Relaxed structures: BeS

In BeS, a fraction x of the S atoms was replaced by Te. Every composition used one cell of 12 atoms with 6 of these sites, and the atoms and the lattice relaxed.

Be3Te2S (Cc), relaxed in PBEsol (VASP):
{"group": "Cc", "cell": {"a": 6.556, "b": 11.358, "c": 6.542, "beta": 109.26}, "sites": [["Be", "4a", 0.3953, 0.4322, 0.4762], ["Be", "4a", 0.4051, 0.2703, 0.012], ["Be", "4a", 0.4508, 0.083, 0.5134], ["S", "4a", 0.2914, 0.423, 0.1246], ["Te", "4a", 0.2911, 0.2542, 0.6245], ["Te", "4a", 0.2913, 0.0858, 0.1243]]}

Be3Te2S (Cc), relaxed in LDA (GPAW):
{"group": "Cc", "cell": {"a": 6.494, "b": 11.25, "c": 6.481, "beta": 109.27}, "sites": [["Be", "4a", 0.3957, 0.432, 0.4763], ["Be", "4a", 0.4053, 0.2699, 0.0119], ["Be", "4a", 0.4502, 0.0831, 0.5132], ["S", "4a", 0.2914, 0.4229, 0.1246], ["Te", "4a", 0.2911, 0.2543, 0.6246], ["Te", "4a", 0.2913, 0.0857, 0.1244]]}
